Relaxed structures: BaCl2

Films of BaCl2 with (10-10) faces were cut to different thicknesses. Each has the bulk's composition, and bare surfaces. The in-plane lattice was held at the bulk's, and all atoms relaxed.

BaCl2 (P-62m), relaxed in PBEsol:
{"group": "P-62m", "cell": {"a": 7.978, "c": 4.582}, "sites": [["Ba", "1b", 0, 0, 0.5], ["Ba", "2c", "1/3", "2/3", 0], ["Cl", "3f", 0, 0.2562, 0], ["Cl", "3g", 0, 0.5894, 0.5]]}

The (10-10) surface of BaCl2 (P-62m), 6.9 Å film, relaxed in PBEsol:
9
Lattice="7.9779 0 0 0 4.5818 0 0 0 18.6733" pbc="T T F"
Cl 1.475 2.291 5.916
Ba 0.194 0 7.134
Cl 5.213 0 7.414
Cl 2.269 0 9.337
Ba 4.395 2.291 9.337
Cl 7.496 2.291 9.337
Cl 5.213 0 11.259
Ba 0.194 0 11.54
Cl 1.475 2.291 12.758

The (10-10) surface of BaCl2 (P-62m), 13.8 Å film, relaxed in PBEsol:
18
Lattice="7.9779 0 0 0 4.5818 0 0 0 25.5822" pbc="T T F"
Cl 1.772 2.291 6.555
Cl 5.082 0 7.244
Ba 0.075 0 7.359
Ba 4.075 2.291 9.094
Cl 7.3 2.291 9.438
Cl 2.062 0 9.514
Cl 5.098 0 10.96
Ba 0.043 0 11.795
Cl 2.416 2.291 12.214
Cl 6.405 2.291 13.369
Ba 4.032 0 13.787
Cl 1.11 0 14.622
Cl 6.051 0 16.068
Cl 3.311 2.291 16.145
Ba 0.086 2.291 16.488
Ba 4.064 0 18.224
Cl 1.093 0 18.339
Cl 5.761 2.291 19.027

The (10-10) surface of BaCl2 (P-62m), 20.7 Å film, relaxed in PBEsol:
27
Lattice="7.9779 0 0 0 4.5818 0 0 0 32.4912" pbc="T T F"
Cl 1.698 2.291 6.474
Ba 0.045 0 7.306
Cl 5.054 0 7.292
Ba 4.071 2.291 9.159
Cl 7.287 2.291 9.436
Cl 2.049 0 9.451
Cl 5.066 0 11.03
Ba 0.039 0 11.716
Cl 2.412 2.291 12.193
Cl 6.389 2.291 13.405
Ba 4.032 0 13.908
Cl 1.077 0 14.505
Cl 5.964 0 16.246
Ba 0.036 2.291 16.246
Cl 3.321 2.291 16.246
Cl 1.077 0 17.986
Ba 4.032 0 18.583
Cl 6.389 2.291 19.086
Cl 2.412 2.291 20.298
Ba 0.039 0 20.775
Cl 5.066 0 21.461
Cl 2.049 0 23.04
Cl 7.287 2.291 23.055
Ba 4.071 2.291 23.332
Ba 0.045 0 25.185
Cl 5.054 0 25.199
Cl 1.698 2.291 26.017
